Ru2GeSi (P21)

This crystal was modelled from Co2GeSi (P21; itself made from CoSi by substitution) by replacing Co by Ru.

How was it computed?
VASP relaxed the cell in PBE, with PBE PAW potentials (Si, Ge_d, Ru_pv), a 500 eV cutoff, Gaussian smearing of 0.1 eV. A copy was also relaxed with the machine-learned potential MACE-MPA-0.

Computing times, on virtual CPUs of a shared server
Method | k-points | One run
PBE (VASP) | 8×8×8 | 3.4 min on 4 CPUs
mBJ (VASP) | 8×8×8 | 7.8 min on 8 CPUs
MACE-MPA-0 | n/a | under 1 s on 1 CPU
One run is the wall time to compute the 8-atom cell from scratch, at fixed geometry with those k-points, plus any analysis of its bands, orbitals and charges, which differs between methods.

What does the calculation predict?
Property | Method and value
Band gap (eV) | PBE gives 0.13
Formation energy (eV/atom) | PBE gives −0.429, MACE-MPA-0 gives −0.466
Volume per atom (Å³) | PBE gives 13.97, MACE-MPA-0 gives 13.95
Bulk modulus (GPa) | MACE-MPA-0 gives 166

What has been measured?
The measured band gap is 0.2 eV (Hohl et al., 1998; on samples of about this composition whose sites are disordered), while mBJ gives 0.16 eV.

What is known of its stability?
At 0 K, MACE-MPA-0 finds no imaginary vibration in a supercell of 64 atoms.

Where are the atoms?
{"space_group": "P21 (No. 4)", "abc_angstrom": [4.807, 4.817, 4.827], "angles": [90, 91.06, 90], "sites": [["Si", "2a", 0.162, 0.8361, 0.4177], ["Ru", "2a", 0.3691, 0.3741, 0.383], ["Ru", "2a", 0.8737, 0.1289, 0.1269], ["Ge", "2a", 0.3361, 0.1608, 0.911]]}